Computed properties of Fe3Co4Pt (Cmmm)

The starting structure is that of CoFe (Pm-3m), with 1/4 of the Fe replaced by Pt in one ordered arrangement.

Structure relaxed by PBEsol in the program GPAW. Also run on that structure: r2SCAN (VASP). Relaxed separately: the machine-learned potential MACE-MPA-0.

Computing times, on virtual CPUs of a shared server
Method | k-points | One run
PBEsol (GPAW) | 8×8×10 | 4.3 min on 8 CPUs
r2SCAN (VASP) | 8×8×10 | not given
MACE-MPA-0 | n/a | under 1 s on 1 CPU
One run is the wall time to compute the 8-atom cell from scratch, at fixed geometry with those k-points, plus any analysis of its bands, orbitals and charges, which differs between methods.

The density of states is a broadened average over interpolated bands, and can be 20% or more from the value at the Fermi level itself. The spins were started parallel, and another order may lie lower.

The crystal is orthorhombic (Cmmm). Its primitive cell in extended XYZ format, in Å:
8
Lattice="0 3.0392 -3.9277 0 3.0392 3.9277 3.8876 0 0" pbc="T T T"
Fe 0 3.039 -2.072
Fe 0 3.039 2.072
Fe 1.944 3.039 0
Co 1.944 1.52 1.964
Co 0 1.695 0
Co 1.944 1.52 -1.964
Co 0 4.383 0
Pt 1.944 0 0

Formation energy (eV/atom): PBEsol gives −0.020, MACE-MPA-0 gives −0.036
Spin moment per atom (μB): PBEsol gives 1.89, r2SCAN gives 2.03
Volume per atom (Å³): PBEsol gives 11.60, MACE-MPA-0 gives 12.21
Bulk modulus (GPa): MACE-MPA-0 gives 204
Density of states at E_F (states/eV per atom): PBEsol gives 0.64, r2SCAN gives 0.47

It has no band gap in PBEsol, and the states at the Fermi level are mainly Co d and Fe d.

At 0 K, MACE-MPA-0 finds no imaginary vibration in a supercell of 64 atoms.